Relaxed structures: NbB

In NbB, every B atom was replaced by C or P. Each began in the structure of NbB, and the atoms and the lattice relaxed within its symmetry.

NbC (Cmcm), unstable to distortion according to a learned potential, relaxed in PBEsol (our DFT code):
{"group": "Cmcm", "cell": {"a": 3.098, "b": 10.031, "c": 3.089}, "sites": [["C", "4c", 0, 0.3614, 0.75], ["Nb", "4c", 0, 0.1449, 0.75]]}

NbC (Cmcm), unstable to distortion according to a learned potential, relaxed in RPBE (VASP):
{"group": "Cmcm", "cell": {"a": 3.134, "b": 10.358, "c": 3.117}, "sites": [["C", "4c", 0, 0.3585, 0.75], ["Nb", "4c", 0, 0.1472, 0.75]]}

NbC (Cmcm), unstable to distortion according to a learned potential, relaxed in PBE (CP2K):
{"group": "Cmcm", "cell": {"a": 3.12, "b": 10.278, "c": 3.103}, "sites": [["C", "4c", 0, 0.3584, 0.75], ["Nb", "4c", 0, 0.1465, 0.75]]}

NbP (Cmcm), relaxed in PBEsol (our DFT code):
{"group": "Cmcm", "cell": {"a": 3.157, "b": 8.853, "c": 4.273}, "sites": [["Nb", "4c", 0, 0.1283, 0.25], ["P", "4c", 0, 0.4084, 0.25]]}

NbP (Cmcm), relaxed in RPBE (VASP):
{"group": "Cmcm", "cell": {"a": 3.208, "b": 8.951, "c": 4.345}, "sites": [["Nb", "4c", 0, 0.1258, 0.25], ["P", "4c", 0, 0.4071, 0.25]]}

NbP (Cmcm), relaxed in PBE (CP2K):
{"group": "Cmcm", "cell": {"a": 3.197, "b": 8.935, "c": 4.334}, "sites": [["Nb", "4c", 0, 0.1243, 0.25], ["P", "4c", 0, 0.4057, 0.25]]}

NbC (Cmcm), held on the lattice of NbB, relaxed in PBEsol (our DFT code):
{"group": "Cmcm", "cell": {"a": 3.276, "b": 8.69, "c": 3.154}, "sites": [["C", "4c", 0, 0.3781, 0.75], ["Nb", "4c", 0, 0.1365, 0.75]]}

NbC (Cmcm), held on the lattice of NbB, relaxed in RPBE (VASP):
{"group": "Cmcm", "cell": {"a": 3.316, "b": 8.79, "c": 3.185}, "sites": [["C", "4c", 0, 0.3757, 0.75], ["Nb", "4c", 0, 0.1372, 0.75]]}

NbC (Cmcm), held on the lattice of NbB, relaxed in PBE (CP2K):
{"group": "Cmcm", "cell": {"a": 3.301, "b": 8.754, "c": 3.171}, "sites": [["C", "4c", 0, 0.3751, 0.75], ["Nb", "4c", 0, 0.1368, 0.75]]}
